Relaxed structures: TiZr2S5Se

Biaxial strain was applied to TiZr2S5Se in the (001) plane. Positive strain is tensile. Indices refer to the conventional cell of the ordered crystal (Cm). The atoms and the rest of the lattice relaxed, so that the only stress is the imposed one.

TiZr2S5Se (Cm), relaxed in r2SCAN+D3(BJ) (VASP):
{"group": "Cm", "cell": {"a": 13.273, "b": 3.612, "c": 8.559, "beta": 105.07}, "sites": [["S", "2a", 0.0285, 0.5, 0.804], ["S", "2a", 0.1969, 0, 0.1534], ["S", "2a", 0.3078, 0.5, 0.8626], ["S", "2a", 0.3526, 0.5, 0.4641], ["S", "2a", 0.4803, 0, 0.1987], ["Se", "2a", 0.129, 0, 0.5213], ["Ti", "2a", 0.168, 0.5, 0.3288], ["Zr", "2a", 0.0044, 0, 0.0026], ["Zr", "2a", 0.3325, 0, 0.6646]]}

TiZr2S5Se (Cm), relaxed in r2SCAN+rVV10 (VASP):
{"group": "Cm", "cell": {"a": 13.328, "b": 3.617, "c": 8.582, "beta": 105.23}, "sites": [["S", "2a", 0.028, 0.5, 0.8041], ["S", "2a", 0.1966, 0, 0.1535], ["S", "2a", 0.308, 0.5, 0.8624], ["S", "2a", 0.3524, 0.5, 0.4645], ["S", "2a", 0.4808, 0, 0.1985], ["Se", "2a", 0.1292, 0, 0.5208], ["Ti", "2a", 0.1684, 0.5, 0.3287], ["Zr", "2a", 0.0044, 0, 0.0027], ["Zr", "2a", 0.3324, 0, 0.6648]]}

TiZr2S5Se (Cm), -0.75% biaxial strain in the (001) plane, relaxed in r2SCAN+D3(BJ) (VASP):
{"group": "Cm", "cell": {"a": 13.172, "b": 3.585, "c": 8.6, "beta": 104.98}, "sites": [["S", "2a", 0.0296, 0.5, 0.8048], ["S", "2a", 0.198, 0, 0.1541], ["S", "2a", 0.3066, 0.5, 0.8618], ["S", "2a", 0.3538, 0.5, 0.4648], ["S", "2a", 0.4791, 0, 0.198], ["Se", "2a", 0.1278, 0, 0.5202], ["Ti", "2a", 0.168, 0.5, 0.3289], ["Zr", "2a", 0.0045, 0, 0.0027], ["Zr", "2a", 0.3326, 0, 0.6647]]}

TiZr2S5Se (Cm), -0.75% biaxial strain in the (001) plane, relaxed in rev-vdW-DF2 (VASP):
{"group": "Cm", "cell": {"a": 13.111, "b": 3.571, "c": 8.556, "beta": 104.93}, "sites": [["S", "2a", 0.0309, 0.5, 0.8031], ["S", "2a", 0.1994, 0, 0.1523], ["S", "2a", 0.3049, 0.5, 0.8634], ["S", "2a", 0.3556, 0.5, 0.4633], ["S", "2a", 0.4776, 0, 0.1999], ["Se", "2a", 0.1262, 0, 0.5219], ["Ti", "2a", 0.1686, 0.5, 0.3284], ["Zr", "2a", 0.0042, 0, 0.0029], ["Zr", "2a", 0.3325, 0, 0.6647]]}

TiZr2S5Se (Cm), -1.5% biaxial strain in the (001) plane, relaxed in r2SCAN+D3(BJ) (VASP):
{"group": "Cm", "cell": {"a": 13.072, "b": 3.558, "c": 8.639, "beta": 104.89}, "sites": [["S", "2a", 0.0308, 0.5, 0.8055], ["S", "2a", 0.1991, 0, 0.1546], ["S", "2a", 0.3055, 0.5, 0.8611], ["S", "2a", 0.3549, 0.5, 0.4654], ["S", "2a", 0.4778, 0, 0.1975], ["Se", "2a", 0.1267, 0, 0.5193], ["Ti", "2a", 0.168, 0.5, 0.329], ["Zr", "2a", 0.0044, 0, 0.0029], ["Zr", "2a", 0.3327, 0, 0.6647]]}

TiZr2S5Se (Cm), -1.5% biaxial strain in the (001) plane, relaxed in rev-vdW-DF2 (VASP):
{"group": "Cm", "cell": {"a": 13.011, "b": 3.544, "c": 8.594, "beta": 104.82}, "sites": [["S", "2a", 0.0321, 0.5, 0.8038], ["S", "2a", 0.2005, 0, 0.1528], ["S", "2a", 0.3038, 0.5, 0.8628], ["S", "2a", 0.3567, 0.5, 0.4638], ["S", "2a", 0.4764, 0, 0.1994], ["Se", "2a", 0.1251, 0, 0.5211], ["Ti", "2a", 0.1686, 0.5, 0.3285], ["Zr", "2a", 0.0042, 0, 0.003], ["Zr", "2a", 0.3327, 0, 0.6647]]}

TiZr2S5Se (Cm), -2.25% biaxial strain in the (001) plane, relaxed in r2SCAN+D3(BJ) (VASP):
{"group": "Cm", "cell": {"a": 12.972, "b": 3.531, "c": 8.675, "beta": 104.78}, "sites": [["S", "2a", 0.032, 0.5, 0.8061], ["S", "2a", 0.2002, 0, 0.1551], ["S", "2a", 0.3043, 0.5, 0.8606], ["S", "2a", 0.356, 0.5, 0.4659], ["S", "2a", 0.4766, 0, 0.1971], ["Se", "2a", 0.1256, 0, 0.5185], ["Ti", "2a", 0.168, 0.5, 0.329], ["Zr", "2a", 0.0044, 0, 0.003], ["Zr", "2a", 0.3328, 0, 0.6648]]}

TiZr2S5Se (Cm), -2.25% biaxial strain in the (001) plane, relaxed in rev-vdW-DF2 (VASP):
{"group": "Cm", "cell": {"a": 12.912, "b": 3.517, "c": 8.629, "beta": 104.71}, "sites": [["S", "2a", 0.0333, 0.5, 0.8044], ["S", "2a", 0.2016, 0, 0.1533], ["S", "2a", 0.3027, 0.5, 0.8623], ["S", "2a", 0.3577, 0.5, 0.4642], ["S", "2a", 0.4751, 0, 0.199], ["Se", "2a", 0.124, 0, 0.5203], ["Ti", "2a", 0.1686, 0.5, 0.3286], ["Zr", "2a", 0.0042, 0, 0.0032], ["Zr", "2a", 0.3328, 0, 0.6647]]}

TiZr2S5Se (Cm), -2.25% biaxial strain in the (001) plane, relaxed in r2SCAN+rVV10 (VASP):
{"group": "Cm", "cell": {"a": 13.026, "b": 3.536, "c": 8.703, "beta": 104.95}, "sites": [["S", "2a", 0.0317, 0.5, 0.8063], ["S", "2a", 0.1999, 0, 0.1555], ["S", "2a", 0.3046, 0.5, 0.8602], ["S", "2a", 0.3556, 0.5, 0.4661], ["S", "2a", 0.4769, 0, 0.1967], ["Se", "2a", 0.1258, 0, 0.5182], ["Ti", "2a", 0.1681, 0.5, 0.3291], ["Zr", "2a", 0.0045, 0, 0.003], ["Zr", "2a", 0.3328, 0, 0.6648]]}

TiZr2S5Se (Cm), -2.25% biaxial strain in the (001) plane, other dimensions held, relaxed in r2SCAN+D3(BJ) (VASP):
{"group": "Cm", "cell": {"a": 12.972, "b": 3.531, "c": 8.546, "beta": 104.74}, "sites": [["S", "2a", 0.0318, 0.5, 0.8037], ["S", "2a", 0.2002, 0, 0.1525], ["S", "2a", 0.3043, 0.5, 0.8633], ["S", "2a", 0.3561, 0.5, 0.4635], ["S", "2a", 0.4768, 0, 0.1997], ["Se", "2a", 0.1258, 0, 0.5209], ["Ti", "2a", 0.1682, 0.5, 0.3287], ["Zr", "2a", 0.0043, 0, 0.003], ["Zr", "2a", 0.3326, 0, 0.6647]]}

TiZr2S5Se (Cm), -2.25% biaxial strain in the (001) plane, other dimensions held, relaxed in rev-vdW-DF2 (VASP):
{"group": "Cm", "cell": {"a": 12.913, "b": 3.517, "c": 8.504, "beta": 104.7}, "sites": [["S", "2a", 0.0331, 0.5, 0.802], ["S", "2a", 0.2016, 0, 0.1508], ["S", "2a", 0.3026, 0.5, 0.8649], ["S", "2a", 0.3579, 0.5, 0.462], ["S", "2a", 0.4752, 0, 0.2014], ["Se", "2a", 0.1241, 0, 0.5225], ["Ti", "2a", 0.1687, 0.5, 0.3285], ["Zr", "2a", 0.0042, 0, 0.0032], ["Zr", "2a", 0.3326, 0, 0.6647]]}
